Relaxed structures: CuCNS

In CuCNS, every N atom was replaced by P or As. Each began in the structure of CuCNS, and the atoms and the lattice relaxed within its symmetry.

CuCNS (R3m), relaxed in AM05 (Quantum ESPRESSO):
{"group": "R3m", "cell": {"a": 3.775, "c": 16.304}, "sites": [["C", "3a", 0, 0, 0.8127], ["Cu", "3a", 0, 0, 0.9994], ["N", "3a", 0, 0, 0.885], ["S", "3a", 0, 0, 0.7107]]}

CuCNS (R3m), relaxed in mBEEF (VASP):
{"group": "R3m", "cell": {"a": 3.83, "c": 16.369}, "sites": [["C", "3a", 0, 0, 0.8122], ["Cu", "3a", 0, 0, 0.0005], ["N", "3a", 0, 0, 0.8835], ["S", "3a", 0, 0, 0.7115]]}

CuCNS (R3m), relaxed in MS2 (GPAW):
{"group": "R3m", "cell": {"a": 3.811, "c": 16.383}, "sites": [["C", "3a", 0, 0, 0.8128], ["Cu", "3a", 0, 0, 0.0003], ["N", "3a", 0, 0, 0.8838], ["S", "3a", 0, 0, 0.7108]]}

CuCPS (R3m), relaxed in PBEsol (GPAW):
{"group": "R3m", "cell": {"a": 3.828, "c": 18.141}, "sites": [["C", "3a", 0, 0, 0.8018], ["Cu", "3a", 0, 0, 0.0084], ["P", "3a", 0, 0, 0.8878], ["S", "3a", 0, 0, 0.7097]]}

CuCPS (R3m), relaxed in r2SCAN (VASP):
{"group": "R3m", "cell": {"a": 3.867, "c": 18.161}, "sites": [["C", "3a", 0, 0, 0.1978], ["Cu", "3a", 0, 0, 0.9924], ["P", "3a", 0, 0, 0.1127], ["S", "3a", 0, 0, 0.2894]]}

CuCPS (R3m), relaxed in AM05 (Quantum ESPRESSO):
{"group": "R3m", "cell": {"a": 3.839, "c": 18.103}, "sites": [["C", "3a", 0, 0, 0.802], ["Cu", "3a", 0, 0, 0.0081], ["P", "3a", 0, 0, 0.8881], ["S", "3a", 0, 0, 0.7095]]}

CuCPS (R3m), relaxed in mBEEF (VASP):
{"group": "R3m", "cell": {"a": 3.925, "c": 18.207}, "sites": [["C", "3a", 0, 0, 0.1979], ["Cu", "3a", 0, 0, 0.9921], ["P", "3a", 0, 0, 0.1134], ["S", "3a", 0, 0, 0.2889]]}

CuCPS (R3m), relaxed in MS2 (GPAW):
{"group": "R3m", "cell": {"a": 3.874, "c": 18.221}, "sites": [["C", "3a", 0, 0, 0.802], ["Cu", "3a", 0, 0, 0.0087], ["P", "3a", 0, 0, 0.8869], ["S", "3a", 0, 0, 0.7101]]}

CuCAsS (R3m), unstable to distortion according to a learned potential, relaxed in PBEsol (GPAW):
{"group": "R3m", "cell": {"a": 3.861, "c": 18.683}, "sites": [["As", "3a", 0, 0, 0.1124], ["C", "3a", 0, 0, 0.2021], ["Cu", "3a", 0, 0, 0.9861], ["S", "3a", 0, 0, 0.2917]]}

CuCAsS (R3m), unstable to distortion according to a learned potential, relaxed in r2SCAN (VASP):
{"group": "R3m", "cell": {"a": 3.907, "c": 18.726}, "sites": [["As", "3a", 0, 0, 0.1132], ["C", "3a", 0, 0, 0.202], ["Cu", "3a", 0, 0, 0.9861], ["S", "3a", 0, 0, 0.291]]}

CuCAsS (R3m), unstable to distortion according to a learned potential, relaxed in AM05 (Quantum ESPRESSO):
{"group": "R3m", "cell": {"a": 3.873, "c": 18.683}, "sites": [["As", "3a", 0, 0, 0.1123], ["C", "3a", 0, 0, 0.2022], ["Cu", "3a", 0, 0, 0.9859], ["S", "3a", 0, 0, 0.2919]]}

CuCAsS (R3m), unstable to distortion according to a learned potential, relaxed in mBEEF (VASP):
{"group": "R3m", "cell": {"a": 3.952, "c": 18.758}, "sites": [["As", "3a", 0, 0, 0.8862], ["C", "3a", 0, 0, 0.7979], ["Cu", "3a", 0, 0, 0.0141], ["S", "3a", 0, 0, 0.7094]]}

CuCAsS (R3m), unstable to distortion according to a learned potential, relaxed in MS2 (GPAW):
{"group": "R3m", "cell": {"a": 3.9, "c": 18.711}, "sites": [["As", "3a", 0, 0, 0.1126], ["C", "3a", 0, 0, 0.2018], ["Cu", "3a", 0, 0, 0.9866], ["S", "3a", 0, 0, 0.2913]]}
